Relaxed structures: Ag2MnCr2S6

Films of Ag2MnCr2S6 were cut with (010) or (110) faces. Each has the bulk's composition, and bare surfaces. Indices refer to the conventional cell of the ordered crystal (C2/m). The in-plane lattice was held at the bulk's, and all atoms relaxed.

Ag2MnCr2S6 (C2/m), spin-polarized, relaxed in PBEsol:
{"group": "C2/m", "cell": {"a": 5.925, "b": 10.241, "c": 7.279, "beta": 101.28}, "sites": [["Ag", "4g", 0, 0.1518, 0], ["Cr", "4h", 0, 0.3388, 0.5], ["Mn", "2c", 0, 0, 0.5], ["S", "4i", 0.1309, 0.5, 0.3185], ["S", "8j", 0.1218, 0.1655, 0.3242]]}

The (010) surface of Ag2MnCr2S6 (C2/m), 10.2 Å film, spin-polarized, relaxed in HSE06:
22
Lattice="7.3842 -0.0195 0 -1.193 5.9458 0 0 0 21.511" pbc="T T F"
S 4.54 2.134 6.367
S 1.651 3.792 6.367
Cr 3.692 -0.01 6.68
Ag -0.597 2.973 6.653
Mn 3.096 2.963 8.053
S 2.184 0.785 8.163
S 4.007 5.141 8.163
Ag -0.597 2.973 9.784
Cr 3.692 -0.01 9.873
S 4.523 2.242 9.86
S 1.668 3.684 9.86
Cr 3.096 2.963 11.638
Ag 0 0 11.727
S 2.265 0.711 11.651
S 3.926 5.215 11.651
S 4.604 2.168 13.348
S 1.588 3.758 13.348
Mn 3.692 -0.01 13.458
Cr 3.096 2.963 14.831
Ag 0 0 14.858
S 2.247 0.819 15.144
S 3.944 5.107 15.144

The (010) surface of Ag2MnCr2S6 (C2/m), 10.2 Å film, spin-polarized, relaxed in PBEsol:
22
Lattice="7.2794 -0.0002 0 -1.1593 5.8108 0 0 0 21.511" pbc="T T F"
S 4.513 2.096 6.474
S 1.607 3.714 6.474
Cr 3.64 0 6.781
Ag -0.58 2.905 6.892
Mn 3.06 2.905 8.088
S 2.132 0.77 8.224
S 3.988 5.04 8.224
Ag -0.58 2.905 9.82
Cr 3.64 0 9.883
S 4.469 2.21 9.887
S 1.651 3.601 9.887
S 2.23 0.695 11.624
Cr 3.06 2.905 11.628
S 3.89 5.115 11.624
Ag 0 0 11.691
S 4.568 2.135 13.287
S 1.552 3.676 13.287
Mn 3.64 0 13.423
Ag 0 0 14.62
Cr 3.06 2.905 14.73
S 2.187 0.809 15.037
S 3.933 5.002 15.037

The (110) surface of Ag2MnCr2S6 (C2/m), 10.1 Å film, spin-polarized, relaxed in HSE06:
22
Lattice="7.3875 -0.0089 0 -0.5961 6.0239 0 0 0 21.785" pbc="T T F"
S 3.465 1.858 6.605
S 5.92 4.387 6.597
Cr 4.989 0.109 6.851
Ag 1.258 1.588 7.637
Ag 0.734 4.659 7.664
S 6.258 1.324 8.307
Mn 4.698 3.124 8.262
S 3.135 4.921 8.321
S 3.536 2.013 9.997
S 5.887 4.236 9.979
Cr 5.01 0.113 10.09
Cr 4.726 3.121 11.695
S 6.2 1.221 11.788
S 3.253 5.021 11.806
Mn 5.038 0.109 13.523
S 3.478 1.909 13.478
S 6.005 4.336 13.464
Ag 1.09 1.655 14.148
Ag 1.019 4.608 14.121
Cr 4.747 3.124 14.934
S 6.271 1.376 15.18
S 3.22 4.871 15.188

The (110) surface of Ag2MnCr2S6 (C2/m), 10.1 Å film, spin-polarized, relaxed in PBEsol:
22
Lattice="7.2794 -0.0001 0 -0.5796 5.8876 0 0 0 21.785" pbc="T T F"
S 3.37 1.828 6.728
S 5.822 4.28 6.711
Cr 4.877 0.099 6.968
Ag 1.215 1.554 7.771
Ag 0.681 4.541 7.84
Mn 4.603 3.058 8.315
S 6.161 1.301 8.372
S 3.039 4.809 8.413
S 3.461 1.97 10.035
S 5.815 4.152 9.987
Cr 4.924 0.116 10.102
Cr 4.673 3.056 11.683
S 6.137 1.202 11.75
S 3.203 4.908 11.798
S 3.437 1.871 13.413
S 5.979 4.251 13.372
Mn 4.995 0.115 13.47
Ag 1.058 4.519 13.945
Ag 1.103 1.618 14.014
Cr 4.72 3.073 14.817
S 6.228 1.344 15.057
S 3.196 4.78 15.074

The (110) surface of Ag2MnCr2S6 (C2/m), 10.1 Å film, spin-polarized, relaxed in r2SCAN:
22
Lattice="7.2444 0.0845 0 -0.5085 5.9995 0 0 0 21.785" pbc="T T F"
S 3.425 1.953 6.598
S 5.869 4.394 6.593
Cr 4.899 0.172 6.857
Ag 1.282 1.606 7.701
Ag 0.763 4.651 7.725
S 6.176 1.361 8.327
Mn 4.65 3.174 8.27
S 3.124 4.986 8.339
S 3.453 2.083 9.992
S 5.87 4.265 9.977
Cr 4.915 0.174 10.1
Cr 4.673 3.173 11.685
S 6.135 1.264 11.793
S 3.21 5.082 11.808
S 5.956 4.361 13.446
Mn 4.938 0.174 13.515
S 3.412 1.987 13.458
Ag 1.062 1.657 14.084
Ag 1.073 4.612 14.06
Cr 4.689 3.176 14.928
S 6.163 1.394 15.187
S 3.211 4.953 15.192
